Computed properties of Ca2TiNbO6 (Pmm2)

Ca2TiNbO6 was derived from Ba2BiNbO6 (Pmm2; itself made from BaTiO3 by substitution) by replacing Ba by Ca, then replacing Bi by La, then replacing La by Ti.

PBEsol: plane-wave DFT (Quantum ESPRESSO), gave the structure
SevenNet-0: machine-learned potential, relaxed for itself

Computing times, on virtual CPUs of a shared server
Method | k-points | One run
PBEsol (Quantum ESPRESSO) | 8×4×6 | 2.3 min on 8 CPUs
SevenNet-0 | n/a | under 1 s on 1 CPU
One run is the wall time to compute the 10-atom cell from scratch, at fixed geometry with those k-points, plus any analysis of its bands, orbitals and charges, which differs between methods.

The cell's proportions changed by 44% as it relaxed. A machine-learned potential finds that this structure, once disturbed, distorts and gains at least 70 meV per atom. The density of states is a broadened average over interpolated bands, and can be 20% or more from the value at the Fermi level itself.

Formation energy (eV/atom): PBEsol gives −3.043, SevenNet-0 gives −2.909
Volume per atom (Å³): PBEsol gives 12.14, SevenNet-0 gives 12.76
Bulk modulus (GPa): SevenNet-0 gives 128
Density of states at E_F (states/eV per atom): PBEsol gives 0.21

It has no band gap in PBEsol, and the states at the Fermi level are mainly Nb d and Ti d.

At 0 K, SevenNet-0 finds it unstable, with imaginary vibration in a supercell of 40 atoms (down to 163i cm⁻¹).

The crystal is orthorhombic (Pmm2). Its primitive cell in extended XYZ format, in Å:
10
Lattice="3.9298 0 0 0 7.854 0 0 0 3.9332" pbc="T T T"
O 1.965 0 3.832
O 0 1.991 3.77
O 0 0 1.784
O 1.965 3.927 3.662
O 0 5.863 3.77
O 0 3.927 1.684
Nb 0 0 3.729
Ca 1.965 2.163 1.405
Ca 1.965 5.691 1.405
Ti 0 3.927 3.592